Relaxed structures: Y3CuO6

In Y3CuO6, one Y atom in 9 (6-fold site) was replaced by Sc, Er or Lu. All runs used one cell of 30 atoms, in which the atoms and the lattice relaxed.

Y3CuO6 (P-1), relaxed in PBEsol:
{"group": "P-1", "cell": {"a": 3.565, "b": 5.365, "c": 6.773, "alpha": 91.12, "beta": 102.38, "gamma": 91.57}, "sites": [["Cu", "1b", 0, 0, 0.5], ["O", "2i", 0.1263, 0.803, 0.302], ["O", "2i", 0.1499, 0.2911, 0.3865], ["O", "2i", 0.4802, 0.7433, 0.9798], ["Y", "1a", 0, 0, 0], ["Y", "2i", 0.3901, 0.4683, 0.7299]]}

Y3CuO6 (P-1), relaxed in HSE12:
{"group": "P-1", "cell": {"a": 3.557, "b": 5.37, "c": 6.823, "alpha": 90.95, "beta": 102.15, "gamma": 91.45}, "sites": [["Cu", "1b", 0, 0, 0.5], ["O", "2i", 0.1189, 0.8073, 0.3016], ["O", "2i", 0.1502, 0.2901, 0.3905], ["O", "2i", 0.4797, 0.7424, 0.9778], ["Y", "1a", 0, 0, 0], ["Y", "2i", 0.3919, 0.4678, 0.7304]]}

Sc substituting for Y (6-fold site) in Y3CuO6 (P-1), 1 in 9, relaxed in PBEsol:
{"group": "P-1", "cell": {"a": 6.456, "b": 7.006, "c": 8.674, "alpha": 103.41, "beta": 93.54, "gamma": 100.13}, "sites": [["Cu", "1h", 0.5, 0.5, 0.5], ["Cu", "2i", 0.1687, 0.5011, 0.1657], ["O", "2i", 0.0028, 0.0235, 0.7592], ["O", "2i", 0.0477, 0.5991, 0.3493], ["O", "2i", 0.0576, 0.7092, 0.8845], ["O", "2i", 0.2602, 0.3082, 0.4629], ["O", "2i", 0.2839, 0.4033, 0.9798], ["O", "2i", 0.319, 0.9779, 0.5788], ["O", "2i", 0.3246, 0.0277, 0.0667], ["O", "2i", 0.4004, 0.71, 0.2157], ["O", "2i", 0.4044, 0.63, 0.6871], ["Sc", "1a", 0, 0, 0], ["Y", "2i", 0.0897, 0.7318, 0.6257], ["Y", "2i", 0.2363, 0.2654, 0.7142], ["Y", "2i", 0.3463, 0.0222, 0.3296], ["Y", "2i", 0.4196, 0.7315, 0.9598]]}

Sc substituting for Y (6-fold site) in Y3CuO6 (P-1), 1 in 9, relaxed in r2SCAN:
{"group": "P-1", "cell": {"a": 6.484, "b": 7.055, "c": 8.717, "alpha": 103.38, "beta": 93.62, "gamma": 100.07}, "sites": [["Cu", "1h", 0.5, 0.5, 0.5], ["Cu", "2i", 0.1687, 0.5008, 0.1654], ["O", "2i", 0.0041, 0.0248, 0.7599], ["O", "2i", 0.0493, 0.599, 0.3487], ["O", "2i", 0.0556, 0.709, 0.8841], ["O", "2i", 0.2627, 0.3072, 0.4621], ["O", "2i", 0.2832, 0.4044, 0.9802], ["O", "2i", 0.3191, 0.9769, 0.5795], ["O", "2i", 0.3248, 0.0283, 0.0672], ["O", "2i", 0.3988, 0.7088, 0.2147], ["O", "2i", 0.402, 0.6254, 0.6864], ["Sc", "1a", 0, 0, 0], ["Y", "2i", 0.0892, 0.7316, 0.6258], ["Y", "2i", 0.237, 0.2662, 0.714], ["Y", "2i", 0.344, 0.0188, 0.3296], ["Y", "2i", 0.4199, 0.7316, 0.9594]]}

Sc substituting for Y (6-fold site) in Y3CuO6 (P-1), 1 in 9, relaxed in HSE06:
{"group": "P-1", "cell": {"a": 6.466, "b": 7.054, "c": 8.7, "alpha": 103.44, "beta": 93.65, "gamma": 100.01}, "sites": [["Cu", "1h", 0.5, 0.5, 0.5], ["Cu", "2i", 0.1687, 0.5005, 0.1651], ["O", "2i", 0.0054, 0.0256, 0.7601], ["O", "2i", 0.0502, 0.5988, 0.3483], ["O", "2i", 0.054, 0.7091, 0.8831], ["O", "2i", 0.265, 0.3053, 0.4619], ["O", "2i", 0.2827, 0.4052, 0.9803], ["O", "2i", 0.3197, 0.9761, 0.5804], ["O", "2i", 0.3254, 0.0284, 0.0683], ["O", "2i", 0.3972, 0.7081, 0.2132], ["O", "2i", 0.3995, 0.6214, 0.6857], ["Sc", "1a", 0, 0, 0], ["Y", "2i", 0.0889, 0.7317, 0.6261], ["Y", "2i", 0.2378, 0.2663, 0.7138], ["Y", "2i", 0.3415, 0.0152, 0.3299], ["Y", "2i", 0.4204, 0.732, 0.9589]]}

Sc substituting for Y (6-fold site) in Y3CuO6 (P-1), 1 in 9, relaxed in HSE12:
{"group": "P-1", "cell": {"a": 6.452, "b": 7.04, "c": 8.684, "alpha": 103.43, "beta": 93.67, "gamma": 99.97}, "sites": [["Cu", "1h", 0.5, 0.5, 0.5], ["Cu", "2i", 0.1687, 0.5005, 0.1651], ["O", "2i", 0.0056, 0.0256, 0.7603], ["O", "2i", 0.0508, 0.5987, 0.348], ["O", "2i", 0.0536, 0.7086, 0.883], ["O", "2i", 0.2657, 0.3057, 0.4617], ["O", "2i", 0.2823, 0.4052, 0.9807], ["O", "2i", 0.3198, 0.9761, 0.5805], ["O", "2i", 0.3255, 0.0284, 0.0685], ["O", "2i", 0.3968, 0.7073, 0.213], ["O", "2i", 0.3994, 0.6203, 0.6854], ["Sc", "1a", 0, 0, 0], ["Y", "2i", 0.0888, 0.7316, 0.6259], ["Y", "2i", 0.2381, 0.2666, 0.7138], ["Y", "2i", 0.3411, 0.0146, 0.3298], ["Y", "2i", 0.4204, 0.732, 0.9587]]}

Er substituting for Y (6-fold site) in Y3CuO6 (P-1), 1 in 9, spin-polarized, relaxed in PBEsol:
{"group": "P-1", "cell": {"a": 6.514, "b": 6.952, "c": 8.787, "alpha": 103.11, "beta": 92.89, "gamma": 101.0}, "sites": [["Cu", "1h", 0.5, 0.5, 0.5], ["Cu", "2i", 0.1669, 0.4997, 0.1667], ["Er", "1a", 0, 0, 0], ["O", "2i", 0.0033, 0.0205, 0.7493], ["O", "2i", 0.0569, 0.6097, 0.3512], ["O", "2i", 0.0708, 0.7009, 0.8776], ["O", "2i", 0.2601, 0.3033, 0.4585], ["O", "2i", 0.2753, 0.3897, 0.981], ["O", "2i", 0.3266, 0.9797, 0.5841], ["O", "2i", 0.3365, 0.0212, 0.0792], ["O", "2i", 0.3955, 0.6165, 0.6856], ["O", "2i", 0.4049, 0.7004, 0.2108], ["Y", "2i", 0.0917, 0.7299, 0.6239], ["Y", "2i", 0.2405, 0.2699, 0.7102], ["Y", "2i", 0.337, 0.0054, 0.3329], ["Y", "2i", 0.4244, 0.7297, 0.9581]]}

Lu substituting for Y (6-fold site) in Y3CuO6 (P-1), 1 in 9, relaxed in PBEsol:
{"group": "P-1", "cell": {"a": 6.505, "b": 6.97, "c": 8.757, "alpha": 103.17, "beta": 93.09, "gamma": 100.74}, "sites": [["Cu", "1h", 0.5, 0.5, 0.5], ["Cu", "2i", 0.1673, 0.5009, 0.1667], ["Lu", "1a", 0, 0, 0], ["O", "2i", 0.0037, 0.0222, 0.7509], ["O", "2i", 0.0542, 0.6066, 0.351], ["O", "2i", 0.0668, 0.7022, 0.879], ["O", "2i", 0.2603, 0.305, 0.4594], ["O", "2i", 0.2777, 0.3937, 0.9811], ["O", "2i", 0.325, 0.9794, 0.5828], ["O", "2i", 0.3342, 0.0238, 0.0763], ["O", "2i", 0.3977, 0.6196, 0.6859], ["O", "2i", 0.4035, 0.7033, 0.2123], ["Y", "2i", 0.0913, 0.7307, 0.624], ["Y", "2i", 0.2397, 0.2691, 0.7111], ["Y", "2i", 0.3398, 0.0107, 0.3321], ["Y", "2i", 0.423, 0.7302, 0.9586]]}

Lu substituting for Y (6-fold site) in Y3CuO6 (P-1), 1 in 9, relaxed in r2SCAN:
{"group": "P-1", "cell": {"a": 6.531, "b": 7.025, "c": 8.797, "alpha": 103.16, "beta": 93.2, "gamma": 100.67}, "sites": [["Cu", "1h", 0.5, 0.5, 0.5], ["Cu", "2i", 0.1674, 0.5006, 0.1664], ["Lu", "1a", 0, 0, 0], ["O", "2i", 0.0049, 0.0233, 0.7516], ["O", "2i", 0.0553, 0.6062, 0.3503], ["O", "2i", 0.0645, 0.7023, 0.8789], ["O", "2i", 0.2629, 0.304, 0.459], ["O", "2i", 0.2775, 0.395, 0.9816], ["O", "2i", 0.325, 0.978, 0.5833], ["O", "2i", 0.3343, 0.0246, 0.0766], ["O", "2i", 0.3961, 0.6161, 0.6851], ["O", "2i", 0.4016, 0.7025, 0.2115], ["Y", "2i", 0.0908, 0.7306, 0.6242], ["Y", "2i", 0.2404, 0.2691, 0.7111], ["Y", "2i", 0.3378, 0.0078, 0.3321], ["Y", "2i", 0.423, 0.7304, 0.9582]]}

Lu substituting for Y (6-fold site) in Y3CuO6 (P-1), 1 in 9, relaxed in HSE06:
{"group": "P-1", "cell": {"a": 6.516, "b": 7.027, "c": 8.781, "alpha": 103.21, "beta": 93.23, "gamma": 100.61}, "sites": [["Cu", "1h", 0.5, 0.5, 0.5], ["Cu", "2i", 0.1673, 0.5004, 0.1663], ["Lu", "1a", 0, 0, 0], ["O", "2i", 0.0059, 0.0239, 0.7509], ["O", "2i", 0.0563, 0.6062, 0.35], ["O", "2i", 0.0635, 0.7017, 0.8775], ["O", "2i", 0.2655, 0.3021, 0.4588], ["O", "2i", 0.2772, 0.3954, 0.9821], ["O", "2i", 0.3258, 0.977, 0.5842], ["O", "2i", 0.3358, 0.0246, 0.0782], ["O", "2i", 0.3936, 0.6116, 0.6844], ["O", "2i", 0.4, 0.7016, 0.21], ["Y", "2i", 0.0907, 0.7309, 0.6243], ["Y", "2i", 0.2412, 0.269, 0.7106], ["Y", "2i", 0.3354, 0.004, 0.3325], ["Y", "2i", 0.4235, 0.7309, 0.9576]]}

Lu substituting for Y (6-fold site) in Y3CuO6 (P-1), 1 in 9, relaxed in HSE12:
{"group": "P-1", "cell": {"a": 6.502, "b": 7.014, "c": 8.767, "alpha": 103.2, "beta": 93.24, "gamma": 100.58}, "sites": [["Cu", "1h", 0.5, 0.5, 0.5], ["Cu", "2i", 0.1673, 0.5004, 0.1663], ["Lu", "1a", 0, 0, 0], ["O", "2i", 0.006, 0.0239, 0.7509], ["O", "2i", 0.0568, 0.6059, 0.3496], ["O", "2i", 0.0631, 0.7011, 0.8773], ["O", "2i", 0.2661, 0.3027, 0.4589], ["O", "2i", 0.2766, 0.3955, 0.9826], ["O", "2i", 0.3257, 0.977, 0.5842], ["O", "2i", 0.336, 0.0246, 0.0783], ["O", "2i", 0.3941, 0.6114, 0.684], ["O", "2i", 0.3994, 0.7011, 0.2098], ["Y", "2i", 0.0906, 0.7307, 0.6241], ["Y", "2i", 0.2413, 0.2692, 0.7108], ["Y", "2i", 0.3354, 0.0041, 0.3325], ["Y", "2i", 0.4234, 0.7307, 0.9575]]}
